Relaxed structures: In2Ga2As3Sb

In In2Ga2As3Sb, one Ga atom in 8 (next to 4 As) was replaced by Zn, Ge or Hg. All runs used one cell of 32 atoms, in which the atoms and the lattice relaxed.

In2Ga2As3Sb (Pmm2), relaxed in r2SCAN (our DFT code):
{"group": "Pmm2", "cell": {"a": 4.242, "b": 8.456, "c": 6.028}, "sites": [["As", "1b", 0, 0.5, 0.2292], ["As", "2h", 0.5, 0.2569, 0.7688], ["Ga", "1c", 0.5, 0, 0.977], ["Ga", "1d", 0.5, 0.5, 0.0067], ["In", "2g", 0, 0.2627, 0.509], ["Sb", "1a", 0, 0, 0.2314]]}

In2Ga2As3Sb (Pmm2), relaxed in GAM (VASP):
{"group": "Pmm2", "cell": {"a": 4.377, "b": 8.705, "c": 6.215}, "sites": [["As", "1b", 0, 0.5, 0.2316], ["As", "2h", 0.5, 0.2564, 0.7665], ["Ga", "1c", 0.5, 0, 0.979], ["Ga", "1d", 0.5, 0.5, 0.0063], ["In", "2g", 0, 0.2622, 0.5091], ["Sb", "1a", 0, 0, 0.2318]]}

In2Ga2As3Sb (Pmm2), relaxed in r2SCAN+SOC (our DFT code):
{"group": "Pmm2", "cell": {"a": 4.245, "b": 8.454, "c": 6.045}, "sites": [["As", "1b", 0, 0.5, 0.2292], ["As", "2h", 0.5, 0.257, 0.7688], ["Ga", "1c", 0.5, 0, 0.9759], ["Ga", "1d", 0.5, 0.5, 0.0073], ["In", "2g", 0, 0.2628, 0.5093], ["Sb", "1a", 0, 0, 0.2313]]}

In2Ga2As3Sb (Pmm2), relaxed in HSE06 (our DFT code):
{"group": "Pmm2", "cell": {"a": 4.248, "b": 8.464, "c": 6.033}, "sites": [["As", "1b", 0, 0.5, 0.2304], ["As", "2h", 0.5, 0.2568, 0.7679], ["Ga", "1c", 0.5, 0, 0.9772], ["Ga", "1d", 0.5, 0.5, 0.0068], ["In", "2g", 0, 0.2624, 0.5088], ["Sb", "1a", 0, 0, 0.2322]]}

Zn substituting for Ga (next to 4 As) in In2Ga2As3Sb (Pmm2), 1 in 8, relaxed in r2SCAN (our DFT code):
{"group": "Fmm2", "cell": {"a": 16.813, "b": 16.868, "c": 12.149}, "sites": [["As", "8c", 0, 0.1242, 0.0096], ["As", "8c", 0, 0.1251, 0.512], ["As", "8d", 0.1206, 0, 0.242], ["As", "8d", 0.1214, 0, 0.7386], ["As", "16e", 0.1213, 0.2495, 0.7398], ["Ga", "4a", 0, 0, 0.1209], ["Ga", "8b", 0.25, 0.25, 0.1385], ["Ga", "8c", 0, 0.2499, 0.6183], ["Ga", "8d", 0.2498, 0, 0.1405], ["In", "16e", 0.117, 0.1263, 0.3713], ["In", "16e", 0.1194, 0.1234, 0.8693], ["Sb", "16e", 0.2497, 0.1248, 0.5097], ["Zn", "4a", 0, 0, 0.6198]]}

Zn substituting for Ga (next to 4 As) in In2Ga2As3Sb (Pmm2), 1 in 8, relaxed in PBEsol (our DFT code):
{"group": "Fmm2", "cell": {"a": 16.779, "b": 16.813, "c": 12.101}, "sites": [["As", "8c", 0, 0.1242, 0.0094], ["As", "8c", 0, 0.1246, 0.5124], ["As", "8d", 0.1206, 0, 0.2423], ["As", "8d", 0.1208, 0, 0.738], ["As", "16e", 0.1212, 0.2495, 0.7399], ["Ga", "4a", 0, 0, 0.121], ["Ga", "8b", 0.25, 0.25, 0.1387], ["Ga", "8c", 0, 0.2499, 0.6183], ["Ga", "8d", 0.2498, 0, 0.1409], ["In", "16e", 0.117, 0.1263, 0.3713], ["In", "16e", 0.1194, 0.1233, 0.8691], ["Sb", "16e", 0.2497, 0.1247, 0.5095], ["Zn", "4a", 0, 0, 0.6195]]}

Zn substituting for Ga (next to 4 As) in In2Ga2As3Sb (Pmm2), 1 in 8, relaxed in GAM (VASP):
{"group": "Fmm2", "cell": {"a": 17.387, "b": 17.427, "c": 12.485}, "sites": [["As", "8c", 0, 0.1241, 0.0079], ["As", "8c", 0, 0.1255, 0.5098], ["As", "8d", 0.1209, 0, 0.243], ["As", "8d", 0.1223, 0, 0.7403], ["As", "16e", 0.1217, 0.2495, 0.7408], ["Ga", "4a", 0, 0, 0.121], ["Ga", "8b", 0.25, 0.25, 0.1378], ["Ga", "8c", 0, 0.2499, 0.6182], ["Ga", "8d", 0.2497, 0, 0.1401], ["In", "16e", 0.1175, 0.1263, 0.3713], ["In", "16e", 0.12, 0.1234, 0.8697], ["Sb", "16e", 0.2496, 0.1248, 0.5095], ["Zn", "4a", 0, 0, 0.6199]]}

Zn substituting for Ga (next to 4 As) in In2Ga2As3Sb (Pmm2), 1 in 8, relaxed in r2SCAN+SOC (our DFT code):
{"group": "Fmm2", "cell": {"a": 16.82, "b": 16.886, "c": 12.125}, "sites": [["As", "8c", 0, 0.1242, 0.0093], ["As", "8c", 0, 0.1251, 0.5119], ["As", "8d", 0.1206, 0, 0.2422], ["As", "8d", 0.1215, 0, 0.7387], ["As", "16e", 0.1213, 0.2496, 0.7399], ["Ga", "4a", 0, 0, 0.1208], ["Ga", "8b", 0.25, 0.25, 0.1384], ["Ga", "8c", 0, 0.25, 0.6182], ["Ga", "8d", 0.2497, 0, 0.1404], ["In", "16e", 0.1171, 0.1262, 0.3714], ["In", "16e", 0.1195, 0.1234, 0.8692], ["Sb", "16e", 0.2497, 0.1248, 0.5097], ["Zn", "4a", 0, 0, 0.6199]]}

Zn substituting for Ga (next to 4 As) in In2Ga2As3Sb (Pmm2), 1 in 8, relaxed in HSE06 (our DFT code):
{"group": "Fmm2", "cell": {"a": 16.875, "b": 16.973, "c": 12.104}, "sites": [["As", "8c", 0, 0.1241, 0.0089], ["As", "8c", 0, 0.1257, 0.5111], ["As", "8d", 0.1206, 0, 0.2427], ["As", "8d", 0.1222, 0, 0.7398], ["As", "16e", 0.1215, 0.2496, 0.7404], ["Ga", "4a", 0, 0, 0.1212], ["Ga", "8b", 0.25, 0.25, 0.1373], ["Ga", "8c", 0, 0.2498, 0.1183], ["Ga", "8d", 0.2495, 0, 0.1402], ["In", "16e", 0.1174, 0.1262, 0.3711], ["In", "16e", 0.1197, 0.1236, 0.8693], ["Sb", "16e", 0.2497, 0.1247, 0.5097], ["Zn", "4a", 0, 0, 0.6203]]}

Zn substituting for Ga (next to 4 As) in In2Ga2As3Sb (Pmm2), 1 in 8, relaxed in LDA (CP2K):
{"group": "Fmm2", "cell": {"a": 16.616, "b": 16.712, "c": 12.05}, "sites": [["As", "8c", 0, 0.1243, 0.5128], ["As", "8c", 0, 0.1243, 0.0098], ["As", "8d", 0.1206, 0, 0.7382], ["As", "8d", 0.1207, 0, 0.2422], ["As", "16e", 0.1212, 0.2495, 0.7401], ["Ga", "4a", 0, 0, 0.121], ["Ga", "8b", 0.25, 0.25, 0.1378], ["Ga", "8c", 0, 0.2498, 0.6182], ["Ga", "8d", 0.25, 0, 0.1403], ["In", "16e", 0.117, 0.1262, 0.3712], ["In", "16e", 0.1195, 0.1233, 0.8692], ["Sb", "16e", 0.2497, 0.1247, 0.5097], ["Zn", "4a", 0, 0, 0.6199]]}

Ge substituting for Ga (next to 4 As) in In2Ga2As3Sb (Pmm2), 1 in 8, relaxed in r2SCAN (our DFT code) (doubtful: the k-mesh, or the interpolation on it, may be too coarse):
{"group": "Fmm2", "cell": {"a": 16.968, "b": 17.11, "c": 12.044}, "sites": [["As", "8c", 0, 0.1244, 0.0105], ["As", "8c", 0, 0.1273, 0.5108], ["As", "8d", 0.1211, 0, 0.2407], ["As", "8d", 0.1214, 0, 0.7417], ["As", "16e", 0.1216, 0.2494, 0.241], ["Ga", "4a", 0, 0, 0.1205], ["Ga", "8b", 0.25, 0.25, 0.1366], ["Ga", "8c", 0, 0.2479, 0.1227], ["Ga", "8d", 0.2493, 0, 0.1356], ["Ge", "4a", 0, 0, 0.6193], ["In", "16e", 0.1179, 0.1263, 0.8705], ["In", "16e", 0.1191, 0.1244, 0.3702], ["Sb", "16e", 0.2498, 0.125, 0.009]]}

Ge substituting for Ga (next to 4 As) in In2Ga2As3Sb (Pmm2), 1 in 8, relaxed in PBEsol (our DFT code) (doubtful: the k-mesh, or the interpolation on it, may be too coarse):
{"group": "Fmm2", "cell": {"a": 16.899, "b": 17.038, "c": 12.031}, "sites": [["As", "8c", 0, 0.1254, 0.0114], ["As", "8c", 0, 0.1254, 0.51], ["As", "8d", 0.1214, 0, 0.7421], ["As", "8d", 0.1218, 0, 0.2396], ["As", "16e", 0.1218, 0.2496, 0.2413], ["Ga", "4a", 0, 0, 0.1208], ["Ga", "8b", 0.25, 0.25, 0.1366], ["Ga", "8c", 0, 0.2494, 0.1237], ["Ga", "8d", 0.2499, 0, 0.1345], ["Ge", "4a", 0, 0, 0.621], ["In", "16e", 0.1177, 0.1263, 0.8709], ["In", "16e", 0.1196, 0.1239, 0.3694], ["Sb", "16e", 0.2498, 0.1252, 0.009]]}

Ge substituting for Ga (next to 4 As) in In2Ga2As3Sb (Pmm2), 1 in 8, relaxed in GAM (VASP) (doubtful: the k-mesh, or the interpolation on it, may be too coarse):
{"group": "Fmm2", "cell": {"a": 17.469, "b": 17.58, "c": 12.43}, "sites": [["As", "8c", 0, 0.1242, 0.5091], ["As", "8c", 0, 0.1256, 0.0097], ["As", "8d", 0.1207, 0, 0.742], ["As", "8d", 0.1223, 0, 0.2405], ["As", "16e", 0.1221, 0.2495, 0.2425], ["Ga", "4a", 0, 0, 0.1212], ["Ga", "8b", 0.25, 0.25, 0.1355], ["Ga", "8c", 0, 0.2495, 0.1248], ["Ga", "8d", 0.2499, 0, 0.133], ["Ge", "4a", 0, 0, 0.6214], ["In", "16e", 0.1179, 0.1265, 0.8712], ["In", "16e", 0.1201, 0.1236, 0.37], ["Sb", "16e", 0.2497, 0.1252, 0.0084]]}

Ge substituting for Ga (next to 4 As) in In2Ga2As3Sb (Pmm2), 1 in 8, relaxed in r2SCAN+SOC (our DFT code) (doubtful: the k-mesh, or the interpolation on it, may be too coarse):
{"group": "Fmm2", "cell": {"a": 16.961, "b": 17.109, "c": 12.041}, "sites": [["As", "8c", 0, 0.1244, 0.0105], ["As", "8c", 0, 0.1273, 0.5108], ["As", "8d", 0.121, 0, 0.2408], ["As", "8d", 0.1215, 0, 0.7417], ["As", "16e", 0.1216, 0.2494, 0.241], ["Ga", "4a", 0, 0, 0.1205], ["Ga", "8b", 0.25, 0.25, 0.1366], ["Ga", "8c", 0, 0.2479, 0.1226], ["Ga", "8d", 0.2493, 0, 0.1356], ["Ge", "4a", 0, 0, 0.6193], ["In", "16e", 0.118, 0.1263, 0.8705], ["In", "16e", 0.1191, 0.1244, 0.3702], ["Sb", "16e", 0.2498, 0.125, 0.009]]}

Ge substituting for Ga (next to 4 As) in In2Ga2As3Sb (Pmm2), 1 in 8, relaxed in HSE06 (our DFT code):
{"group": "Fmm2", "cell": {"a": 17.028, "b": 17.064, "c": 12.071}, "sites": [["As", "8c", 0, 0.1248, 0.0095], ["As", "8c", 0, 0.127, 0.5089], ["As", "8d", 0.1211, 0, 0.2409], ["As", "8d", 0.1231, 0, 0.7421], ["As", "16e", 0.1217, 0.2497, 0.2409], ["Ga", "4a", 0, 0, 0.1212], ["Ga", "8b", 0.25, 0.25, 0.1365], ["Ga", "8c", 0, 0.2486, 0.1227], ["Ga", "8d", 0.2486, 0, 0.1361], ["Ge", "4a", 0, 0, 0.6216], ["In", "16e", 0.1186, 0.126, 0.871], ["In", "16e", 0.1195, 0.1247, 0.3702], ["Sb", "16e", 0.2499, 0.125, 0.0088]]}

Ge substituting for Ga (next to 4 As) in In2Ga2As3Sb (Pmm2), 1 in 8, relaxed in LDA (CP2K) (doubtful: the k-mesh, or the interpolation on it, may be too coarse):
{"group": "Fmm2", "cell": {"a": 16.778, "b": 16.913, "c": 11.944}, "sites": [["As", "8c", 0, 0.1251, 0.5102], ["As", "8c", 0, 0.1254, 0.0115], ["As", "8d", 0.1212, 0, 0.7419], ["As", "8d", 0.122, 0, 0.2396], ["As", "16e", 0.1218, 0.2495, 0.2414], ["Ga", "4a", 0, 0, 0.121], ["Ga", "8b", 0.25, 0.25, 0.1361], ["Ga", "8c", 0, 0.2495, 0.1239], ["Ga", "8d", 0.25, 0, 0.6339], ["Ge", "4a", 0, 0, 0.6211], ["In", "16e", 0.1178, 0.1263, 0.871], ["In", "16e", 0.1197, 0.1238, 0.3697], ["Sb", "16e", 0.2498, 0.1252, 0.0088]]}

Hg substituting for Ga (next to 4 As) in In2Ga2As3Sb (Pmm2), 1 in 8, relaxed in r2SCAN (our DFT code):
{"group": "Fmm2", "cell": {"a": 16.971, "b": 16.997, "c": 12.12}, "sites": [["As", "8c", 0, 0.1226, 0.0079], ["As", "8c", 0, 0.1329, 0.5056], ["As", "8d", 0.1189, 0, 0.2429], ["As", "8d", 0.1288, 0, 0.7448], ["As", "16e", 0.1218, 0.2493, 0.7389], ["Ga", "4a", 0, 0, 0.1209], ["Ga", "8b", 0.25, 0.25, 0.1375], ["Ga", "8c", 0, 0.2468, 0.1183], ["Ga", "8d", 0.2465, 0, 0.1416], ["Hg", "4a", 0, 0, 0.6188], ["In", "16e", 0.1186, 0.127, 0.3703], ["In", "16e", 0.1206, 0.1248, 0.8709], ["Sb", "16e", 0.2493, 0.1247, 0.5107]]}

Hg substituting for Ga (next to 4 As) in In2Ga2As3Sb (Pmm2), 1 in 8, relaxed in PBEsol (our DFT code):
{"group": "Fmm2", "cell": {"a": 16.897, "b": 16.934, "c": 12.125}, "sites": [["As", "8c", 0, 0.1228, 0.0082], ["As", "8c", 0, 0.1321, 0.5061], ["As", "8d", 0.119, 0, 0.2431], ["As", "8d", 0.1275, 0, 0.7443], ["As", "16e", 0.1217, 0.2491, 0.739], ["Ga", "4a", 0, 0, 0.1205], ["Ga", "8b", 0.25, 0.25, 0.1384], ["Ga", "8c", 0, 0.247, 0.1186], ["Ga", "8d", 0.2469, 0, 0.1415], ["Hg", "4a", 0, 0, 0.6175], ["In", "16e", 0.1186, 0.1271, 0.3699], ["In", "16e", 0.1205, 0.1247, 0.8708], ["Sb", "16e", 0.2492, 0.1248, 0.5107]]}

Hg substituting for Ga (next to 4 As) in In2Ga2As3Sb (Pmm2), 1 in 8, relaxed in GAM (VASP):
{"group": "Fmm2", "cell": {"a": 17.547, "b": 17.549, "c": 12.477}, "sites": [["As", "8c", 0, 0.1193, 0.0066], ["As", "8c", 0, 0.1297, 0.5038], ["As", "8d", 0.1226, 0, 0.2434], ["As", "8d", 0.133, 0, 0.7465], ["As", "16e", 0.2491, 0.1222, 0.5103], ["Ga", "4a", 0, 0, 0.1288], ["Ga", "8b", 0.25, 0.25, 0.1128], ["Ga", "8c", 0, 0.2465, 0.1088], ["Ga", "8d", 0.247, 0, 0.1321], ["Hg", "4a", 0, 0, 0.6308], ["In", "16e", 0.1247, 0.121, 0.3785], ["In", "16e", 0.1271, 0.119, 0.8797], ["Sb", "16e", 0.1248, 0.2492, 0.7397]]}

Hg substituting for Ga (next to 4 As) in In2Ga2As3Sb (Pmm2), 1 in 8, relaxed in r2SCAN+SOC (our DFT code):
{"group": "Fmm2", "cell": {"a": 16.911, "b": 16.981, "c": 12.157}, "sites": [["As", "8c", 0, 0.1229, 0.0085], ["As", "8c", 0, 0.1323, 0.5059], ["As", "8d", 0.1192, 0, 0.2429], ["As", "8d", 0.128, 0, 0.745], ["As", "16e", 0.1217, 0.2492, 0.739], ["Ga", "4a", 0, 0, 0.1206], ["Ga", "8b", 0.25, 0.25, 0.1379], ["Ga", "8c", 0, 0.2472, 0.1184], ["Ga", "8d", 0.2472, 0, 0.1409], ["Hg", "4a", 0, 0, 0.6181], ["In", "16e", 0.1185, 0.1271, 0.3698], ["In", "16e", 0.1206, 0.1247, 0.8709], ["Sb", "16e", 0.2492, 0.1249, 0.5109]]}

Hg substituting for Ga (next to 4 As) in In2Ga2As3Sb (Pmm2), 1 in 8, relaxed in HSE06 (our DFT code):
{"group": "Fmm2", "cell": {"a": 17.002, "b": 17.048, "c": 12.118}, "sites": [["As", "8c", 0, 0.1228, 0.0077], ["As", "8c", 0, 0.1324, 0.5054], ["As", "8d", 0.1191, 0, 0.2432], ["As", "8d", 0.1286, 0, 0.7452], ["As", "16e", 0.1219, 0.2493, 0.7394], ["Ga", "4a", 0, 0, 0.1211], ["Ga", "8b", 0.25, 0.25, 0.1371], ["Ga", "8c", 0, 0.2471, 0.1183], ["Ga", "8d", 0.2467, 0, 0.1412], ["Hg", "4a", 0, 0, 0.6193], ["In", "16e", 0.1188, 0.1269, 0.3702], ["In", "16e", 0.1206, 0.1248, 0.8709], ["Sb", "16e", 0.2493, 0.1246, 0.5104]]}

Hg substituting for Ga (next to 4 As) in In2Ga2As3Sb (Pmm2), 1 in 8, relaxed in LDA (CP2K):
{"group": "Fmm2", "cell": {"a": 16.784, "b": 16.823, "c": 12.03}, "sites": [["As", "8c", 0, 0.1228, 0.0082], ["As", "8c", 0, 0.132, 0.5061], ["As", "8d", 0.1191, 0, 0.2431], ["As", "8d", 0.1277, 0, 0.7443], ["As", "16e", 0.1218, 0.2492, 0.7391], ["Ga", "4a", 0, 0, 0.1208], ["Ga", "8b", 0.25, 0.25, 0.1378], ["Ga", "8c", 0, 0.247, 0.1188], ["Ga", "8d", 0.2469, 0, 0.1406], ["Hg", "4a", 0, 0, 0.6183], ["In", "16e", 0.1188, 0.127, 0.3701], ["In", "16e", 0.1206, 0.1247, 0.871], ["Sb", "16e", 0.2493, 0.1248, 0.5106]]}
